Relaxed structures: Si6Ge5Sn

One point defect at a time was put into Si6Ge5Sn: Si vacancy (site 1 of 6); Ge vacancy (site 2 of 5); Li interstitial. The perfect cell has 24 atoms. Its lattice was held, and the atoms relaxed.

A neutral Si vacancy (site 1 of 6) in Si6Ge5Sn (Pm), 24-atom cell, relaxed in r2SCAN:
23
Lattice="0 -7.9621 0 6.8979 -3.981 -0.004 -0.0057 -3.981 9.7373" pbc="T T T"
Ge 4.563 -7.966 1.769
Si 1.088 -6.03 1.797
Ge 4.566 -3.985 1.812
Si 1.088 -1.94 1.797
Si 3.355 -9.951 2.517
Si 3.355 -5.981 2.517
Si 0.027 -3.985 2.472
Si 6.835 -11.947 2.741
Si 0.006 -3.985 4.823
Ge 3.423 -9.982 4.908
Ge 3.423 -5.949 4.908
Ge 5.826 -10.029 5.47
Ge 5.826 -5.902 5.47
Ge 2.233 -3.985 5.785
Ge 2.411 -7.966 5.876
Sn 5.777 -13.914 8.123
Sn 5.777 -9.98 8.123
Ge 2.278 -11.947 8.278
Ge 2.315 -7.966 8.365
Si 4.506 -11.947 9.096
Si 4.573 -7.966 9.124
Si 1.215 -9.977 9.158
Si 1.215 -5.954 9.158

A neutral Si vacancy (site 1 of 6) in Si6Ge5Sn (Pm), 24-atom cell, relaxed in PBEsol:
23
Lattice="0 -7.9495 0 6.8832 -3.9747 0.0026 0.0037 -3.9747 9.7284" pbc="T T T"
Ge 4.558 -7.953 1.779
Si 1.065 -6.038 1.83
Ge 4.543 -3.978 1.803
Si 1.065 -1.919 1.83
Si 3.337 -9.931 2.528
Si 3.337 -5.975 2.528
Si 0.032 -3.978 2.483
Si 6.778 -11.928 2.837
Si 0.007 -3.978 4.834
Ge 3.448 -9.956 4.927
Ge 3.448 -5.95 4.927
Ge 5.898 -10.112 5.391
Ge 5.898 -5.795 5.391
Ge 2.242 -3.978 5.77
Ge 2.333 -7.953 5.87
Sn 5.786 -13.876 8.067
Sn 5.786 -9.98 8.067
Ge 2.279 -11.928 8.268
Ge 2.302 -7.953 8.38
Si 4.505 -11.928 9.093
Si 4.582 -7.953 9.085
Si 1.206 -9.973 9.178
Si 1.206 -5.934 9.178

A neutral Ge vacancy (site 2 of 5) in Si6Ge5Sn (Pm), 24-atom cell, relaxed in r2SCAN:
23
Lattice="0 -7.9621 0 6.8979 -3.981 -0.004 -0.0057 -3.981 9.7373" pbc="T T T"
Ge 4.742 -3.981 1.568
Ge 4.693 -7.962 1.713
Si 1.296 -5.97 1.686
Si 1.296 -1.992 1.686
Si 3.554 -9.984 2.439
Si 0.143 -7.962 2.419
Si 3.554 -5.94 2.439
Si 0.155 -3.981 2.426
Si 0.07 -7.962 4.818
Si 0.124 -3.981 4.795
Ge 3.533 -9.954 4.858
Ge 3.533 -5.97 4.858
Ge 5.87 -9.923 5.603
Ge 5.87 -6.001 5.603
Ge 2.328 -7.962 5.713
Ge 2.372 -3.981 5.713
Si 2.178 -7.962 8.128
Ge 2.43 -11.943 8.205
Sn 5.765 -14.208 8.268
Sn 5.765 -9.679 8.268
Si 4.658 -11.943 9.046
Si 1.346 -9.96 9.058
Si 1.346 -5.965 9.058

A neutral Ge vacancy (site 2 of 5) in Si6Ge5Sn (Pm), 24-atom cell, relaxed in PBEsol:
23
Lattice="0 -7.9495 0 6.8832 -3.9747 0.0026 0.0037 -3.9747 9.7284" pbc="T T T"
Ge 4.751 -3.975 1.512
Ge 4.685 -7.949 1.718
Si 1.298 -5.96 1.686
Si 1.298 -1.989 1.686
Si 3.557 -9.979 2.425
Si 0.149 -7.949 2.42
Si 3.557 -5.92 2.425
Si 0.158 -3.975 2.424
Ge 3.534 -9.943 4.847
Si 0.07 -7.949 4.824
Ge 3.534 -5.956 4.847
Si 0.129 -3.975 4.793
Ge 5.862 -9.904 5.62
Ge 5.862 -5.995 5.62
Ge 2.333 -7.949 5.703
Ge 2.37 -3.975 5.714
Si 2.23 -7.949 8.13
Ge 2.425 -11.924 8.207
Sn 5.73 -14.217 8.293
Sn 5.73 -9.632 8.293
Si 4.658 -11.924 9.041
Si 1.339 -9.938 9.049
Si 1.339 -5.961 9.049

A neutral Li interstitial in Si6Ge5Sn (Pm), 24-atom cell, relaxed in r2SCAN:
25
Lattice="0 -7.9621 0 6.8979 -3.981 -0.004 -0.0057 -3.981 9.7373" pbc="T T T"
Ge 4.58 -7.962 1.722
Si 1.174 -5.98 1.65
Ge 4.584 -3.981 1.709
Si 1.174 -1.982 1.65
Si 0.058 -3.981 2.344
Si 3.4 -9.959 2.438
Si 0.05 -7.962 2.383
Si 3.4 -5.965 2.438
Si 0.042 -7.962 4.743
Si 0.014 -3.981 4.693
Ge 3.398 -9.935 4.824
Ge 3.398 -5.989 4.824
Ge 5.802 -9.918 5.479
Ge 5.802 -6.006 5.479
Ge 2.251 -7.962 5.71
Ge 2.187 -3.981 5.663
Li 4.579 -11.943 6.464
Sn 5.783 -13.969 8.144
Sn 5.783 -9.917 8.144
Ge 2.284 -11.943 8.188
Ge 2.281 -7.962 8.185
Si 1.26 -9.95 9.039
Si 4.48 -7.962 9.05
Si 1.26 -5.974 9.039
Si 4.516 -11.943 9.059

A neutral Li interstitial in Si6Ge5Sn (Pm), 24-atom cell, relaxed in PBEsol:
25
Lattice="0 -7.9495 0 6.8832 -3.9747 0.0026 0.0037 -3.9747 9.7284" pbc="T T T"
Ge 4.571 -7.949 1.732
Si 1.172 -5.973 1.651
Ge 4.578 -3.975 1.714
Si 1.172 -1.976 1.651
Si 0.062 -3.975 2.33
Si 3.394 -9.945 2.439
Si 0.051 -7.949 2.381
Si 3.394 -5.954 2.439
Si 0.045 -7.949 4.738
Si 0.021 -3.975 4.675
Ge 3.393 -9.921 4.825
Ge 3.393 -5.978 4.825
Ge 5.794 -9.9 5.475
Ge 5.794 -5.999 5.475
Ge 2.248 -7.949 5.711
Ge 2.183 -3.975 5.664
Li 4.578 -11.924 6.47
Sn 5.782 -13.949 8.137
Sn 5.782 -9.899 8.137
Ge 2.291 -11.924 8.181
Ge 2.281 -7.949 8.182
Si 1.268 -9.936 9.036
Si 4.478 -7.949 9.047
Si 1.268 -5.963 9.036
Si 4.52 -11.924 9.06
